Rh3Cu (Pmmm)

Rh3Cu was built from Pt3Cu (Pmmm; itself made from Pt by substitution) by replacing Pt by Rh.

How was it computed?
PBE: plane-wave DFT (Quantum ESPRESSO), gave the structure
PET-OMat-S: machine-learned potential, relaxed for itself
AM05: plane-wave DFT (VASP), relaxed for itself

Computing times, on virtual CPUs of a shared server
Method | k-points | One run
PBE (Quantum ESPRESSO) | 13×9×7 | 87 s on 4 CPUs
AM05 (VASP) | 13×9×7 | not given
r2SCAN (VASP) | 13×9×7 | not given
PET-OMat-S | n/a | under 1 s on 1 CPU
One run is the wall time to compute the 4-atom cell from scratch, at fixed geometry with those k-points, plus any analysis of its bands, orbitals and charges, which differs between methods.

The density of states is a broadened average over interpolated bands, and can be 20% or more from the value at the Fermi level itself. The Fermi velocity is from interpolated bands, which at times puts it 10 to 20% too low.

Where are the atoms?
data_Rh3Cu
_symmetry_space_group_name_H-M 'Pmmm'
_symmetry_Int_Tables_number 47
_cell_length_a 2.706
_cell_length_b 3.765
_cell_length_c 5.351
_cell_angle_alpha 90
_cell_angle_beta 90
_cell_angle_gamma 90
loop_
_atom_site_label
_atom_site_fract_x
_atom_site_fract_y
_atom_site_fract_z
Cu1 0.5 0.5 0.5
Rh1 0 0 0.2533
Rh2 0.5 0.5 0

What is known of its stability?
At 0 K, AM05 finds no imaginary vibration at the zone centre. In PBE it is unstable against its elements.

What does the calculation predict?
Formation energy (eV/atom): PBE gives 0.049, PET-OMat-S gives 0.051, AM05 gives 0.061
Volume per atom (Å³): PBE gives 13.63, PET-OMat-S gives 13.57, AM05 gives 12.95
Bulk modulus (GPa): PET-OMat-S gives 216
Density of states at E_F (states/eV per atom): PBE gives 1.37, AM05 gives 1.26
Shear modulus (GPa): PET-OMat-S gives 99
Debye temperature from elasticity (K): PET-OMat-S gives 411
Highest phonon at Γ (cm⁻¹): PET-OMat-S gives 235, AM05 gives 248
Mean Fermi velocity (10⁵ m/s): PBE gives 2.7, AM05 gives 2.9

It has no band gap in PBE, and the states at the Fermi level are mainly Rh d.